Relaxed structures: Ga2AsSb

Biaxial strain was applied to Ga2AsSb in the (001) plane. Positive strain is tensile. The atoms and the rest of the lattice relaxed, so that the only stress is the imposed one.

Ga2AsSb (P-4m2), relaxed in r2SCAN+SOC (our DFT code):
{"group": "P-4m2", "cell": {"a": 4.175, "c": 5.903}, "sites": [["As", "1b", 0.5, 0.5, 0], ["Ga", "2g", 0, 0.5, 0.2329], ["Sb", "1d", 0, 0, 0.5]]}

Ga2AsSb (P-4m2), -2.4% biaxial strain in the (001) plane, relaxed in r2SCAN (our DFT code):
{"group": "P-4m2", "cell": {"a": 4.075, "c": 6.021}, "sites": [["As", "1b", 0.5, 0.5, 0], ["Ga", "2g", 0, 0.5, 0.2327], ["Sb", "1d", 0, 0, 0.5]]}

Ga2AsSb (P-4m2), -2.4% biaxial strain in the (001) plane, relaxed in PBEsol (GPAW):
{"group": "P-4m2", "cell": {"a": 4.077, "c": 6.031}, "sites": [["As", "1b", 0.5, 0.5, 0], ["Ga", "2g", 0, 0.5, 0.2335], ["Sb", "1d", 0, 0, 0.5]]}

Ga2AsSb (P-4m2), -2.4% biaxial strain in the (001) plane, relaxed in LDA (VASP):
{"group": "P-4m2", "cell": {"a": 4.032, "c": 5.965}, "sites": [["As", "1b", 0.5, 0.5, 0], ["Ga", "2g", 0, 0.5, 0.2324], ["Sb", "1d", 0, 0, 0.5]]}

Ga2AsSb (P-4m2), -2.4% biaxial strain in the (001) plane, relaxed in r2SCAN+SOC (our DFT code):
{"group": "P-4m2", "cell": {"a": 4.075, "c": 6.022}, "sites": [["As", "1b", 0.5, 0.5, 0], ["Ga", "2g", 0, 0.5, 0.2327], ["Sb", "1d", 0, 0, 0.5]]}

Ga2AsSb (P-4m2), -1.2% biaxial strain in the (001) plane, relaxed in r2SCAN (our DFT code):
{"group": "P-4m2", "cell": {"a": 4.125, "c": 5.962}, "sites": [["As", "1b", 0.5, 0.5, 0], ["Ga", "2g", 0, 0.5, 0.2328], ["Sb", "1d", 0, 0, 0.5]]}

Ga2AsSb (P-4m2), -1.2% biaxial strain in the (001) plane, relaxed in PBEsol (GPAW):
{"group": "P-4m2", "cell": {"a": 4.127, "c": 5.967}, "sites": [["As", "1b", 0.5, 0.5, 0], ["Ga", "2g", 0, 0.5, 0.2336], ["Sb", "1d", 0, 0, 0.5]]}

Ga2AsSb (P-4m2), -1.2% biaxial strain in the (001) plane, relaxed in LDA (VASP):
{"group": "P-4m2", "cell": {"a": 4.082, "c": 5.903}, "sites": [["As", "1b", 0.5, 0.5, 0], ["Ga", "2g", 0, 0.5, 0.2324], ["Sb", "1d", 0, 0, 0.5]]}

Ga2AsSb (P-4m2), -1.2% biaxial strain in the (001) plane, relaxed in r2SCAN+SOC (our DFT code):
{"group": "P-4m2", "cell": {"a": 4.125, "c": 5.962}, "sites": [["As", "1b", 0.5, 0.5, 0], ["Ga", "2g", 0, 0.5, 0.2328], ["Sb", "1d", 0, 0, 0.5]]}

Ga2AsSb (P-4m2), +1.2% biaxial strain in the (001) plane, relaxed in r2SCAN (our DFT code):
{"group": "P-4m2", "cell": {"a": 4.225, "c": 5.842}, "sites": [["As", "1b", 0.5, 0.5, 0], ["Ga", "2g", 0, 0.5, 0.233], ["Sb", "1d", 0, 0, 0.5]]}

Ga2AsSb (P-4m2), +1.2% biaxial strain in the (001) plane, relaxed in PBEsol (GPAW):
{"group": "P-4m2", "cell": {"a": 4.228, "c": 5.83}, "sites": [["As", "1b", 0.5, 0.5, 0], ["Ga", "2g", 0, 0.5, 0.2336], ["Sb", "1d", 0, 0, 0.5]]}

Ga2AsSb (P-4m2), +1.2% biaxial strain in the (001) plane, relaxed in LDA (VASP):
{"group": "P-4m2", "cell": {"a": 4.181, "c": 5.773}, "sites": [["As", "1b", 0.5, 0.5, 0], ["Ga", "2g", 0, 0.5, 0.2325], ["Sb", "1d", 0, 0, 0.5]]}

Ga2AsSb (P-4m2), +1.2% biaxial strain in the (001) plane, relaxed in r2SCAN+SOC (our DFT code):
{"group": "P-4m2", "cell": {"a": 4.225, "c": 5.842}, "sites": [["As", "1b", 0.5, 0.5, 0], ["Ga", "2g", 0, 0.5, 0.2329], ["Sb", "1d", 0, 0, 0.5]]}

Ga2AsSb (P-4m2), +2.4% biaxial strain in the (001) plane, relaxed in r2SCAN (our DFT code):
{"group": "P-4m2", "cell": {"a": 4.275, "c": 5.78}, "sites": [["As", "1b", 0.5, 0.5, 0], ["Ga", "2g", 0, 0.5, 0.233], ["Sb", "1d", 0, 0, 0.5]]}

Ga2AsSb (P-4m2), +2.4% biaxial strain in the (001) plane, relaxed in PBEsol (GPAW):
{"group": "P-4m2", "cell": {"a": 4.278, "c": 5.762}, "sites": [["As", "1b", 0.5, 0.5, 0], ["Ga", "2g", 0, 0.5, 0.2336], ["Sb", "1d", 0, 0, 0.5]]}

Ga2AsSb (P-4m2), +2.4% biaxial strain in the (001) plane, relaxed in LDA (VASP):
{"group": "P-4m2", "cell": {"a": 4.23, "c": 5.705}, "sites": [["As", "1b", 0.5, 0.5, 0], ["Ga", "2g", 0, 0.5, 0.2326], ["Sb", "1d", 0, 0, 0.5]]}

Ga2AsSb (P-4m2), +2.4% biaxial strain in the (001) plane, relaxed in r2SCAN+SOC (our DFT code):
{"group": "P-4m2", "cell": {"a": 4.275, "c": 5.783}, "sites": [["As", "1b", 0.5, 0.5, 0], ["Ga", "2g", 0, 0.5, 0.2329], ["Sb", "1d", 0, 0, 0.5]]}

Ga2AsSb (P-4m2), +2.4% biaxial strain in the (001) plane, other dimensions held, relaxed in r2SCAN (our DFT code):
{"group": "P-4m2", "cell": {"a": 4.275, "c": 5.902}, "sites": [["As", "1b", 0.5, 0.5, 0], ["Ga", "2g", 0, 0.5, 0.2333], ["Sb", "1d", 0, 0, 0.5]]}

Ga2AsSb (P-4m2), +2.4% biaxial strain in the (001) plane, other dimensions held, relaxed in PBEsol (GPAW):
{"group": "P-4m2", "cell": {"a": 4.278, "c": 5.901}, "sites": [["As", "1b", 0.5, 0.5, 0], ["Ga", "2g", 0, 0.5, 0.234], ["Sb", "1d", 0, 0, 0.5]]}

Ga2AsSb (P-4m2), +2.4% biaxial strain in the (001) plane, other dimensions held, relaxed in LDA (VASP):
{"group": "P-4m2", "cell": {"a": 4.23, "c": 5.84}, "sites": [["As", "1b", 0.5, 0.5, 0], ["Ga", "2g", 0, 0.5, 0.233], ["Sb", "1d", 0, 0, 0.5]]}

Ga2AsSb (P-4m2), +2.4% biaxial strain in the (001) plane, other dimensions held, relaxed in r2SCAN+SOC (our DFT code):
{"group": "P-4m2", "cell": {"a": 4.275, "c": 5.903}, "sites": [["As", "1b", 0.5, 0.5, 0], ["Ga", "2g", 0, 0.5, 0.2332], ["Sb", "1d", 0, 0, 0.5]]}
